Computed properties of NbTiMoS6 (P3m1)

NbTiMoS6 was built from WTiMoS6 (P3m1; itself made from MoS2 by substitution) by replacing W by Nb.

Structure relaxed by r2SCAN+D3(BJ) in our DFT code. Also run on that structure: the hybrid HSE06+D3(BJ) (VASP). Relaxed separately: rVV10 (our DFT code).

Computing times, on virtual CPUs of a shared AMD EPYC server
Method | k-points | One run
r2SCAN+D3(BJ) (our DFT code) | 11×11×2 | 54 s on 1 CPU
rVV10 (our DFT code) | 11×11×2 | 53 s on 1 CPU
MS-B86bl (VASP) | 11×11×2 | not given
r2SCAN+rVV10 (our DFT code) | 11×11×2 | 33 s on 1 CPU
HSE06+D3(BJ) (VASP) | 10×10×2 | not given
HSE06+D3(BJ) (our DFT code) | 10×10×2 | 47 s on 4 CPUs
PBEsol+DMFT (w2dynamics) | 14×14×2 | not given
One run is the wall time to compute the 9-atom cell from scratch, at fixed geometry with those k-points, plus any analysis of its bands, orbitals and charges, which differs between methods. HSE06+D3(BJ) (VASP) takes its exact exchange from every second k-point along each axis. DMFT's k-points and times are for primitive cells, which can have fewer atoms, and one run covers its bands and all the iterations of its loop.

The formation energy's elemental references include the S8 molecule. HSE06+D3(BJ) tends to make a metal's bands too wide and its moments too large, so a GGA is often nearer to measurement. The density of states is a broadened average over interpolated bands, and can be 20% or more from the value at the Fermi level itself.

The crystal is trigonal (P3m1). Its primitive cell in JSON:
{"lattice_angstrom": [[3.2761, 0.0, 0.0], [-1.638, 2.8372, 0.0], [0.0, 0.0, 18.0749]], "species": ["S", "S", "S", "S", "S", "S", "Ti", "Mo", "Nb"], "fractional": [[0.0, 0.0, 0.5796], [0.0, 0.0, 0.7533], [0.6667, 0.3333, 0.918], [0.6667, 0.3333, 0.0846], [0.3333, 0.6667, 0.2488], [0.3333, 0.6667, 0.4167], [0.0, 0.0, 0.0013], [0.6667, 0.3333, 0.3328], [0.3333, 0.6667, 0.6667]]}

Property | r2SCAN+D3(BJ) | HSE06+D3(BJ) | rVV10
Formation energy (eV/atom) | −1.243 | n/a | −1.131
Volume per atom (Å³) | 18.67 | n/a | 19.27
Bulk modulus (GPa) | n/a | n/a | 52
Density of states at E_F (states/eV per atom) | 0.44 | 0.22 | 0.51

It has no band gap in r2SCAN+D3(BJ), and the states at the Fermi level are mainly Nb d, Ti d and S p. It has none in HSE06+D3(BJ) either. The tight-binding model GFN1-xTB disagrees on the density of states at E_F, giving 0.85 states/eV per atom. Dynamical mean-field theory (PBEsol+DMFT in w2dynamics; U = 3.2 eV and J = 0.53 eV on Mo d; U = 3 eV and J = 0.48 eV on Nb d; U = 3.7 eV and J = 0.57 eV on Ti d; a static U of 3 eV on S p) describes the paramagnet at 600 K. Such results depend on U and J, and some true Mott insulators stay metals. The paramagnet is a Fermi liquid. It has a mass enhancement of 1.1 and no large unscreened d moment.

At 0 K, r2SCAN+D3(BJ) finds no imaginary vibration at the zone centre.